Relaxed structures: Cd2Zn3S3Se2

Films of Cd2Zn3S3Se2 with (11-20) faces were cut to different thicknesses. Each has the bulk's composition, and bare surfaces. Indices refer to the conventional cell of the ordered crystal (R3m). The in-plane lattice was held at the bulk's, and all atoms relaxed.

Cd2Zn3S3Se2 (R3m), relaxed in LDA (Quantum ESPRESSO):
{"group": "R3m", "cell": {"a": 3.929, "c": 48.947}, "sites": [["Cd", "3a", 0, 0, 0.2669], ["Cd", "3a", 0, 0, 0.7307], ["S", "3a", 0, 0, 0.4835], ["S", "3a", 0, 0, 0.6801], ["S", "3a", 0, 0, 0.9532], ["Se", "3a", 0, 0, 0.0876], ["Se", "3a", 0, 0, 0.2141], ["Zn", "3a", 0, 0, 0.1367], ["Zn", "3a", 0, 0, 0.5304], ["Zn", "3a", 0, 0, 0.9999]]}

The (11-20) surface of Cd2Zn3S3Se2 (R3m), 3.9 Å film, relaxed in LDA (Quantum ESPRESSO):
20
Lattice="16.4715 0.001 0 -0.9375 6.74 0 0 0 14.9683" pbc="T T F"
Se 11.698 2.753 6.051
S 1.729 3.63 6.227
Se 5.5 1.86 6.282
S 8.911 0.211 6.576
S 14.886 5.323 6.569
Zn 9.642 2.264 7.075
Zn -0.321 3.555 7.095
Cd 3.116 1.867 7.18
Zn 6.792 0.155 7.27
Cd 12.615 4.786 7.274
Cd 13.084 1.416 7.694
Zn 6.323 3.525 7.698
Cd 2.648 5.237 7.789
Zn 0.147 0.185 7.873
Zn 9.174 5.634 7.893
S 15.355 1.953 8.399
S 8.442 3.581 8.393
S 2.198 0.26 8.741
Se 5.031 5.23 8.686
Se 11.229 6.123 8.917

The (11-20) surface of Cd2Zn3S3Se2 (R3m), 5.9 Å film, relaxed in LDA (Quantum ESPRESSO):
30
Lattice="16.4715 0.001 0 -0.9375 6.74 0 0 0 16.9366" pbc="T T F"
Se 11.826 2.508 6.123
Se 5.624 2.052 6.331
S 1.774 3.819 6.284
S 8.974 0.035 6.543
S 14.959 5.554 6.521
Cd 3.139 1.884 6.821
Cd 12.677 4.785 6.78
Zn 6.796 0.138 6.967
Zn 9.669 2.132 6.959
Zn -0.329 3.703 6.976
S 2.171 0.326 8.468
Cd 12.828 1.868 8.468
S 15.368 2.138 8.468
Zn 6.229 3.028 8.468
S 8.543 3.443 8.468
Cd 2.434 4.877 8.468
Se 5.042 5.206 8.468
Zn 8.826 5.789 8.468
Se 11.248 6.087 8.468
Zn 15.391 6.709 8.468
Zn 6.796 0.138 9.97
Zn 9.669 2.132 9.978
Zn -0.329 3.703 9.961
Cd 3.139 1.884 10.116
Cd 12.677 4.785 10.157
S 8.974 0.035 10.394
S 14.959 5.554 10.416
Se 5.624 2.052 10.605
S 1.774 3.819 10.653
Se 11.826 2.508 10.813

The (11-20) surface of Cd2Zn3S3Se2 (R3m), 7.9 Å film, relaxed in LDA (Quantum ESPRESSO):
40
Lattice="16.4715 0.001 0 -0.9375 6.74 0 0 0 18.9048" pbc="T T F"
Se 11.759 2.614 5.962
S 1.784 3.754 6.201
Se 5.603 2.005 6.281
S 8.991 0.11 6.634
S 14.976 5.489 6.603
Cd 3.151 1.883 6.94
Cd 12.686 4.757 6.914
Zn 9.711 2.202 7.03
Zn 6.823 0.19 7.099
Zn -0.263 3.668 7.052
Cd 12.918 1.817 8.14
Zn 6.242 3.103 8.308
Cd 2.507 4.923 8.258
S 15.4 2.111 8.484
S 8.532 3.48 8.487
Zn 8.886 5.802 8.464
Zn 15.443 6.712 8.457
S 2.204 0.319 8.559
Se 5.084 5.247 8.559
Se 11.296 6.102 8.571
Se 5.553 1.877 10.345
Se 11.765 2.732 10.334
S 1.735 3.689 10.345
S 9 0.11 10.418
Zn 9.355 2.432 10.441
Zn 15.912 3.342 10.448
S 14.931 5.481 10.421
Cd 2.975 1.553 10.647
Zn 5.773 6.473 10.597
Cd 12.449 5.187 10.765
Zn 6.354 3.56 11.806
Zn 0.206 0.298 11.853
Zn 9.242 5.572 11.875
Cd 13.155 1.387 11.991
Cd 2.682 5.253 11.965
S 15.445 2.119 12.302
S 8.522 3.48 12.27
Se 5.134 5.375 12.624
S 2.253 0.384 12.704
Se 11.29 5.984 12.943
